Relaxed structures: InAl2As3

Films of InAl2As3 with (010) faces were cut to different thicknesses. Each has the bulk's composition, and bare surfaces. Indices refer to the conventional cell of the ordered crystal (Cc). On the cubic axes of the simpler crystal in which Al and In aren't told apart, (010) is of the type {110}. The in-plane lattice was held at the bulk's, and all atoms relaxed.

InAl2As3 (Cc), relaxed in r2SCAN+D4:
{"group": "Cc", "cell": {"a": 7.091, "b": 12.299, "c": 7.086, "beta": 109.35}, "sites": [["Al", "4a", 0.4992, 0.2466, 0.9997], ["Al", "4a", 0.4994, 0.0828, 0.5003], ["As", "4a", 0.3632, 0.4074, 0.1103], ["As", "4a", 0.367, 0.2395, 0.6312], ["As", "4a", 0.3925, 0.0822, 0.1329], ["In", "4a", 0.5, 0.4138, 0.5004]]}

The (010) surface of InAl2As3 (Cc), 6.2 Å film, relaxed in HSE06:
12
Lattice="7.1149 0.0009 0 -2.3599 6.7157 0 0 0 17.1319" pbc="T T F"
As 2.492 0.903 6.334
As 4.734 4.07 6.333
Al 2.546 3.242 6.922
In -2.195 6.602 6.895
As 0.963 4.365 8.416
Al 3.344 0.154 8.566
Al 5.722 3.513 8.566
As 5.7 1.007 8.715
In 2.542 3.245 10.237
Al -2.192 6.6 10.209
As 2.357 0.711 10.798
As 4.869 4.261 10.798

The (010) surface of InAl2As3 (Cc), 6.2 Å film, relaxed in PBEsol:
12
Lattice="7.1012 0 0 -2.3562 6.7004 0 0 0 17.1319" pbc="T T F"
As 2.493 0.892 6.324
As 4.734 4.057 6.322
Al 2.549 3.229 6.941
In -2.186 6.583 6.921
As 0.948 4.363 8.411
Al 3.32 0.166 8.567
Al 5.693 3.516 8.565
As 5.677 1.012 8.721
In 2.543 3.233 10.211
Al -2.18 6.579 10.191
As 2.361 0.706 10.81
As 4.866 4.243 10.808

The (010) surface of InAl2As3 (Cc), 6.2 Å film, relaxed in r2SCAN:
12
Lattice="7.1102 0.0011 0 -2.3581 6.7127 0 0 0 17.1319" pbc="T T F"
As 2.492 0.904 6.336
As 4.73 4.067 6.335
Al 2.544 3.241 6.915
In -2.196 6.6 6.892
As 0.962 4.363 8.409
Al 3.344 0.153 8.566
Al 5.72 3.51 8.566
As 5.696 1.007 8.723
In 2.539 3.244 10.24
Al -2.19 6.597 10.216
As 2.354 0.71 10.797
As 4.868 4.261 10.796

The (010) surface of InAl2As3 (Cc), 6.2 Å film, relaxed in r2SCAN+D4:
12
Lattice="7.0865 0.0011 0 -2.3503 6.6905 0 0 0 17.1319" pbc="T T F"
As 2.486 0.898 6.334
As 4.719 4.052 6.333
Al 2.535 3.23 6.914
In -2.192 6.581 6.891
As 0.958 4.349 8.408
Al 3.331 0.154 8.566
Al 5.699 3.5 8.566
As 5.677 1.004 8.724
In 2.526 3.236 10.24
Al -2.183 6.575 10.217
As 2.35 0.706 10.798
As 4.854 4.243 10.798

The (010) surface of InAl2As3 (Cc), 12.3 Å film, relaxed in HSE06:
24
Lattice="7.1149 0.0009 0 -2.3599 6.7157 0 0 0 23.2901" pbc="T T F"
As 2.537 0.866 6.344
As 4.775 4.045 6.291
Al 2.652 3.174 7.037
In -2.107 6.532 7.003
Al 5.836 3.416 8.423
As 1.041 4.307 8.45
Al 3.468 0.083 8.483
As 5.779 0.959 8.728
As 4.757 4.326 10.464
As 2.291 0.771 10.573
In 2.296 3.416 10.624
Al 7.032 0.06 10.677
Al 3.474 0.06 12.613
As 5.849 0.772 12.717
In 5.853 3.417 12.666
As 1.2 4.326 12.826
As 2.221 0.959 14.562
Al 7.025 0.083 14.807
As 4.599 4.307 14.84
Al 2.279 3.416 14.867
Al -0.906 3.174 16.253
In 1.45 6.533 16.287
As 6.094 0.866 16.946
As 1.217 4.045 16.999

The (010) surface of InAl2As3 (Cc), 12.3 Å film, relaxed in PBEsol:
24
Lattice="7.1012 0 0 -2.3562 6.7004 0 0 0 23.2901" pbc="T T F"
As 2.535 0.858 6.342
As 4.771 4.033 6.289
In -2.093 6.508 7.045
Al 2.66 3.158 7.077
Al 5.821 3.41 8.424
Al 3.455 0.086 8.485
As 1.034 4.301 8.463
As 5.76 0.96 8.743
As 4.747 4.318 10.462
As 2.282 0.772 10.569
In 2.289 3.411 10.629
Al 7.015 0.064 10.685
Al 3.464 0.064 12.605
As 5.833 0.772 12.721
In 5.839 3.411 12.661
As 1.196 4.318 12.828
As 2.209 0.96 14.547
Al 7.005 0.086 14.805
As 4.584 4.301 14.828
Al 2.271 3.41 14.866
Al -0.89 3.158 16.213
In 1.458 6.508 16.245
As 6.086 0.858 16.948
As 1.221 4.033 17.001

The (010) surface of InAl2As3 (Cc), 12.3 Å film, relaxed in r2SCAN:
24
Lattice="7.1102 0.0011 0 -2.3581 6.7127 0 0 0 23.2901" pbc="T T F"
As 2.537 0.866 6.348
As 4.772 4.042 6.295
Al 2.648 3.174 7.027
In -2.108 6.531 6.997
Al 5.834 3.415 8.425
As 1.042 4.304 8.443
Al 3.466 0.082 8.486
As 5.774 0.96 8.73
As 4.756 4.327 10.464
As 2.29 0.768 10.576
In 2.294 3.414 10.624
Al 7.027 0.061 10.676
Al 3.472 0.061 12.615
As 5.845 0.768 12.714
In 5.849 3.415 12.667
As 1.201 4.327 12.826
As 2.219 0.96 14.56
Al 7.021 0.082 14.804
As 4.597 4.305 14.847
Al 2.279 3.415 14.865
Al -0.907 3.173 16.263
In 1.447 6.532 16.293
As 6.092 0.866 16.942
As 1.217 4.041 16.996

The (010) surface of InAl2As3 (Cc), 12.3 Å film, relaxed in r2SCAN+D4:
24
Lattice="7.0865 0.0011 0 -2.3503 6.6905 0 0 0 23.2901" pbc="T T F"
As 4.76 4.028 6.299
As 2.531 0.86 6.354
Al 2.64 3.163 7.035
In -2.104 6.511 7.009
Al 5.814 3.405 8.431
Al 3.453 0.081 8.492
As 1.04 4.289 8.453
As 5.753 0.958 8.742
As 4.74 4.314 10.465
As 2.281 0.765 10.577
In 2.286 3.403 10.629
Al 7.003 0.062 10.681
Al 3.46 0.061 12.609
As 5.824 0.765 12.713
In 5.829 3.403 12.661
As 1.197 4.313 12.825
As 2.21 0.958 14.548
Al 6.996 0.082 14.798
As 4.583 4.29 14.837
Al 2.271 3.405 14.859
Al -0.903 3.162 16.255
In 1.439 6.512 16.281
As 6.074 0.86 16.936
As 1.217 4.027 16.991

The (010) surface of InAl2As3 (Cc), 18.5 Å film, relaxed in HSE06:
36
Lattice="7.1149 0.0009 0 -2.3599 6.7157 0 0 0 29.4483" pbc="T T F"
As 2.565 0.847 6.344
As 4.801 4.026 6.285
Al 2.676 3.158 7.025
In -2.084 6.515 6.987
Al 5.857 3.402 8.422
As 1.064 4.291 8.435
Al 3.491 0.066 8.488
As 5.804 0.942 8.709
As 4.787 4.305 10.472
Al 7.061 0.041 10.648
As 2.321 0.75 10.586
In 2.326 3.393 10.597
Al 3.5 0.042 12.642
As 5.861 0.766 12.671
In 5.877 3.401 12.693
As 1.213 4.314 12.784
As 2.265 0.924 14.592
Al 7.069 0.038 14.688
Al 2.331 3.396 14.76
As 4.642 4.283 14.856
As 5.951 0.956 16.664
In 3.499 0.043 16.756
Al 5.878 3.4 16.807
As 1.124 4.123 16.778
Al 2.324 3.398 18.8
In 7.063 0.036 18.851
As 4.698 4.109 18.862
As 2.41 0.946 18.976
As 1.066 4.3 20.739
Al 3.48 0.044 21.026
As 5.801 0.933 21.013
Al 5.868 3.425 20.96
Al -2.062 6.516 22.423
In 2.654 3.157 22.461
As 4.942 4.205 23.104
As 2.423 0.668 23.164

The (010) surface of InAl2As3 (Cc), 18.5 Å film, relaxed in PBEsol:
36
Lattice="7.1012 0 0 -2.3562 6.7004 0 0 0 29.4483" pbc="T T F"
As 4.798 4.013 6.289
As 2.565 0.837 6.352
In -2.069 6.49 7.035
Al 2.684 3.141 7.071
Al 5.841 3.396 8.431
Al 3.478 0.069 8.502
As 1.055 4.284 8.452
As 5.785 0.943 8.731
As 4.777 4.295 10.479
As 2.314 0.75 10.595
In 2.319 3.386 10.604
Al 7.045 0.043 10.663
Al 3.491 0.045 12.646
As 5.846 0.766 12.68
In 5.864 3.395 12.695
As 1.21 4.305 12.787
As 2.26 0.922 14.594
Al 7.056 0.036 14.69
Al 2.327 3.387 14.758
As 4.632 4.272 14.855
As 5.938 0.954 16.661
In 3.491 0.044 16.754
Al 5.863 3.395 16.803
As 1.118 4.117 16.768
In 7.048 0.036 18.844
Al 2.316 3.393 18.786
As 4.686 4.1 18.854
As 2.404 0.945 18.969
As 1.057 4.293 20.718
Al 5.85 3.419 20.947
Al 3.469 0.046 21.017
As 5.784 0.934 20.996
In 2.66 3.139 22.413
Al -2.044 6.492 22.377
As 4.937 4.187 23.096
As 2.426 0.662 23.159

The (010) surface of InAl2As3 (Cc), 18.5 Å film, relaxed in r2SCAN:
36
Lattice="7.1102 0.0011 0 -2.3581 6.7127 0 0 0 29.4483" pbc="T T F"
As 2.565 0.847 6.35
As 4.798 4.022 6.289
Al 2.672 3.158 7.017
In -2.084 6.513 6.983
Al 5.855 3.401 8.426
As 1.064 4.288 8.431
Al 3.489 0.065 8.492
As 5.799 0.944 8.713
As 4.786 4.306 10.472
Al 7.057 0.041 10.649
As 2.319 0.747 10.589
In 2.324 3.391 10.6
Al 3.498 0.042 12.643
As 5.857 0.763 12.67
In 5.872 3.399 12.694
As 1.214 4.314 12.789
As 2.262 0.926 14.589
Al 7.064 0.039 14.687
Al 2.33 3.395 14.761
As 4.638 4.283 14.86
As 5.948 0.958 16.66
In 3.496 0.042 16.754
Al 5.874 3.399 16.805
As 1.123 4.118 16.778
In 7.058 0.035 18.849
Al 2.322 3.397 18.799
As 4.695 4.104 18.859
As 2.41 0.949 18.976
As 1.064 4.299 20.735
Al 3.479 0.044 21.023
As 5.799 0.932 21.017
Al 5.865 3.422 20.956
Al -2.062 6.513 22.431
In 2.65 3.157 22.465
As 4.941 4.204 23.099
As 2.422 0.665 23.159

The (010) surface of InAl2As3 (Cc), 18.5 Å film, relaxed in r2SCAN+D4:
36
Lattice="7.0865 0.0011 0 -2.3503 6.6905 0 0 0 29.4483" pbc="T T F"
As 4.786 4.008 6.304
As 2.559 0.84 6.365
Al 2.664 3.147 7.035
In -2.08 6.493 7.004
Al 5.835 3.391 8.442
Al 3.476 0.064 8.508
As 1.062 4.273 8.451
As 5.778 0.942 8.734
As 4.77 4.292 10.484
As 2.311 0.744 10.601
In 2.316 3.38 10.614
Al 7.033 0.042 10.663
Al 3.486 0.043 12.649
As 5.837 0.76 12.678
In 5.851 3.388 12.7
As 1.209 4.3 12.796
As 2.254 0.923 14.588
Al 7.041 0.038 14.687
Al 2.323 3.383 14.761
As 4.622 4.269 14.86
In 3.483 0.042 16.748
As 5.928 0.956 16.653
Al 5.854 3.389 16.8
As 1.119 4.105 16.771
In 7.034 0.035 18.835
Al 2.314 3.387 18.785
As 4.679 4.089 18.847
As 2.402 0.946 18.964
As 1.06 4.286 20.714
Al 5.844 3.41 20.94
Al 3.467 0.045 21.006
As 5.78 0.928 20.998
In 2.638 3.148 22.445
Al -2.054 6.491 22.413
As 2.418 0.662 23.144
As 4.927 4.186 23.083
